Relaxed structures: HfTiN

A uniaxial stress strained HfTiN along [010]. Positive strain is tensile. Indices refer to the conventional cell of the ordered crystal (Cmmm). The atoms and the rest of the lattice relaxed, so that the only stress is the imposed one.

HfTiN (Cmmm), -2.4% uniaxial strain along [010], relaxed in PBEsol (VASP):
{"group": "Cmmm", "cell": {"a": 6.994, "b": 7.293, "c": 3.139}, "sites": [["Hf", "4i", 0, 0.2924, 0], ["N", "2a", 0, 0, 0], ["N", "2c", 0, 0.5, 0.5], ["Ti", "4h", 0.1997, 0, 0.5]]}

HfTiN (Cmmm), -1.2% uniaxial strain along [010], relaxed in PBEsol (VASP):
{"group": "Cmmm", "cell": {"a": 6.977, "b": 7.382, "c": 3.128}, "sites": [["Hf", "4i", 0, 0.2921, 0], ["N", "2a", 0, 0, 0], ["N", "2c", 0, 0.5, 0.5], ["Ti", "4h", 0.1993, 0, 0.5]]}

HfTiN (Cmmm), +1.2% uniaxial strain along [010], relaxed in PBEsol (VASP):
{"group": "Cmmm", "cell": {"a": 6.941, "b": 7.562, "c": 3.11}, "sites": [["Hf", "4i", 0, 0.2916, 0], ["N", "2a", 0, 0, 0], ["N", "2c", 0, 0.5, 0.5], ["Ti", "4h", 0.1988, 0, 0.5]]}

HfTiN (Cmmm), +2.4% uniaxial strain along [010], relaxed in PBEsol (VASP):
{"group": "Cmmm", "cell": {"a": 6.923, "b": 7.651, "c": 3.103}, "sites": [["Hf", "4i", 0, 0.2915, 0], ["N", "2a", 0, 0, 0], ["N", "2c", 0, 0.5, 0.5], ["Ti", "4h", 0.1985, 0, 0.5]]}

HfTiN (Cmmm), +2.4% uniaxial strain along [010], other dimensions held, relaxed in PBEsol (VASP):
{"group": "Cmmm", "cell": {"a": 6.959, "b": 7.651, "c": 3.119}, "sites": [["Hf", "4i", 0, 0.2917, 0], ["N", "2a", 0, 0, 0], ["N", "2c", 0, 0.5, 0.5], ["Ti", "4h", 0.1983, 0, 0.5]]}
